Relaxed structures: Zr4CN

In Zr4CN, a fraction x of the Zr atoms was replaced by Hf. Every composition used one cell of 12 atoms with 8 of these sites, and the atoms and the lattice relaxed.

Zr4CN (F222), relaxed in r2SCAN (VASP):
{"group": "F222", "cell": {"a": 6.473, "b": 6.475, "c": 9.702}, "sites": [["C", "4c", 0.25, 0.25, 0.25], ["N", "4b", 0, 0, 0.5], ["Zr", "8g", 0, 0, 0.2669], ["Zr", "8h", 0.25, 0.25, 0.0154]]}

Zr4CN (F222), relaxed in PBEsol (VASP):
{"group": "F222", "cell": {"a": 6.427, "b": 6.428, "c": 9.574}, "sites": [["C", "4c", 0.25, 0.25, 0.25], ["N", "4b", 0, 0, 0.5], ["Zr", "8g", 0, 0, 0.2664], ["Zr", "8h", 0.25, 0.25, 0.0144]]}

Hf3Zr5C2N2 (C2), relaxed in PBEsol (VASP):
{"group": "C2", "cell": {"a": 6.391, "b": 9.505, "c": 6.391, "beta": 90.38}, "sites": [["C", "2a", 0, 0.5011, 0], ["C", "2b", 0, 0.999, 0.5], ["Hf", "2b", 0, 0.7651, 0.5], ["Hf", "4c", 0.2477, 0.5162, 0.2522], ["N", "4c", 0.2465, 0.748, 0.2534], ["Zr", "2a", 0, 0.2638, 0], ["Zr", "2a", 0, 0.7374, 0], ["Zr", "2b", 0, 0.2366, 0.5], ["Zr", "4c", 0.2492, 0.9843, 0.2488]]}

Hf2Zr2CN (C2), relaxed in r2SCAN (VASP):
{"group": "C2", "cell": {"a": 6.412, "b": 9.591, "c": 4.534, "beta": 134.99}, "sites": [["C", "2b", 0, 0.2486, 0.5], ["Hf", "2a", 0, 0.2667, 0], ["Hf", "2b", 0, 0.0153, 0.5], ["N", "2a", 0, 0.4981, 0], ["Zr", "2a", 0, 0.7351, 0], ["Zr", "2b", 0, 0.4861, 0.5]]}

Hf2Zr2CN (C2), relaxed in PBEsol (VASP):
{"group": "C2", "cell": {"a": 6.378, "b": 9.481, "c": 4.51, "beta": 134.99}, "sites": [["C", "2b", 0, 0.2511, 0.5], ["Hf", "2a", 0, 0.7339, 0], ["Hf", "2b", 0, 0.4857, 0.5], ["N", "2a", 0, 0.5015, 0], ["Zr", "2a", 0, 0.2647, 0], ["Zr", "2b", 0, 0.0132, 0.5]]}

Hf7ZrC2N2 (C2), relaxed in PBEsol (VASP):
{"group": "C2", "cell": {"a": 6.339, "b": 9.415, "c": 6.338, "beta": 90.38}, "sites": [["C", "2a", 0, 0.502, 0], ["C", "2b", 0, 0.0001, 0.5], ["Hf", "2a", 0, 0.7374, 0], ["Hf", "2b", 0, 0.2367, 0.5], ["Hf", "2b", 0, 0.764, 0.5], ["Hf", "4c", 0.2479, 0.5145, 0.252], ["Hf", "4c", 0.2495, 0.9846, 0.249], ["N", "4c", 0.2468, 0.7495, 0.2531], ["Zr", "2a", 0, 0.2625, 0]]}
